Relaxed structures: Sn4S5TeSe2

One point defect at a time was put into Sn4S5TeSe2: Se-on-S antisite (site 3 of 4); S vacancy (site 4 of 4). The perfect cell has 24 atoms. Its lattice was held, and the atoms relaxed.

A neutral Se-on-S antisite (site 3 of 4) in Sn4S5TeSe2 (Cm), 24-atom cell, relaxed in r2SCAN:
24
Lattice="-3.8069 6.5938 0 -0.0225 -4.4088 6.2862 7.4783 8.7135 6.1867" pbc="T T T"
S -1.851 3.327 2.356
S 1.731 3.314 2.357
S -0.071 6.435 2.357
S -0.052 -0.03 2.48
Sn 1.817 5.445 3.849
Sn -0.057 2.19 3.862
Sn -1.939 5.449 3.862
S 3.685 10.919 5.244
Se 3.738 4.331 5.406
Se 1.813 7.665 5.406
Se -0.052 -2.233 5.463
Se -1.959 1.072 5.463
Se -0.069 4.356 5.459
Te 5.804 7.747 5.504
Te 2.045 1.18 5.552
Sn 3.688 6.525 7.036
Sn -0.07 -0.041 7.095
S 1.886 5.485 8.581
S 5.469 5.469 8.581
S 3.664 8.596 8.581
S 3.686 2.128 8.718
Sn 3.684 4.366 10.095
Sn 1.817 7.601 10.095
Sn 5.519 7.582 10.087

A neutral Se-on-S antisite (site 3 of 4) in Sn4S5TeSe2 (Cm), 24-atom cell, relaxed in PBEsol:
24
Lattice="-3.7682 6.5268 0 -0.022 -4.3639 6.235 7.3867 8.6159 6.1303" pbc="T T T"
S -1.854 3.281 2.327
S 1.734 3.263 2.327
S -0.075 6.397 2.327
S -0.056 -0.032 2.429
Sn -0.057 2.166 3.831
Sn -1.921 5.394 3.831
Sn 1.786 5.382 3.815
S 3.634 10.8 5.224
Se -0.054 -2.253 5.423
Se -1.978 1.08 5.423
Se 3.689 4.239 5.363
Se 1.747 7.602 5.363
Te 2.068 1.194 5.531
Se -0.074 4.308 5.451
Te 5.777 7.687 5.477
Sn -0.074 -0.042 7.032
Sn 3.636 6.45 6.97
S 1.835 5.411 8.496
S 5.425 5.391 8.495
S 3.613 8.53 8.495
S 3.634 2.098 8.613
Sn 3.638 4.314 10.007
Sn 1.787 7.52 10.007
Sn 5.445 7.495 9.996

A neutral S vacancy (site 4 of 4) in Sn4S5TeSe2 (Cm), 24-atom cell, relaxed in r2SCAN:
23
Lattice="-3.8069 6.5938 0 -0.0225 -4.4088 6.2862 7.4783 8.7135 6.1867" pbc="T T T"
S 0.154 6.443 2.091
S -1.587 2.932 2.162
S 1.907 3.375 2.395
Sn -2.096 5.511 3.268
Sn 1.761 5.535 3.791
Sn -0.036 2.48 3.988
S -0.314 4.638 5.112
Te 2.05 1.189 5.278
Se -0.039 -2.293 5.356
Se -1.879 1.039 5.498
Se 3.578 4.375 5.505
Se 1.746 7.667 5.491
S 3.517 10.85 5.508
Te 5.766 7.751 5.705
Sn 0.167 -0.166 7.011
Sn 3.61 6.529 7.178
S 1.836 5.485 8.743
S 3.754 2.191 8.794
S 5.413 5.496 8.755
S 3.657 8.56 8.808
Sn 3.639 4.336 10.235
Sn 1.72 7.605 10.263
Sn 5.299 7.437 10.452

A neutral S vacancy (site 4 of 4) in Sn4S5TeSe2 (Cm), 24-atom cell, relaxed in PBEsol:
23
Lattice="-3.7682 6.5268 0 -0.022 -4.3639 6.235 7.3867 8.6159 6.1303" pbc="T T T"
S -1.619 2.934 2.135
S 0.122 6.394 2.063
S 1.895 3.312 2.389
Sn -2.073 5.433 3.278
Sn 1.728 5.481 3.771
Sn -0.041 2.439 3.958
S -0.337 4.595 5.109
Se -0.035 -2.34 5.323
Te 2.096 1.196 5.255
Se 1.678 7.61 5.45
Se -1.889 1.043 5.464
Se 3.518 4.285 5.463
S 3.47 10.73 5.482
Te 5.749 7.69 5.638
Sn 0.173 -0.171 6.947
Sn 3.569 6.469 7.103
S 3.692 2.153 8.678
S 1.789 5.414 8.654
S 5.387 5.434 8.65
S 3.617 8.502 8.715
Sn 3.597 4.287 10.134
Sn 1.69 7.518 10.168
Sn 5.234 7.351 10.344
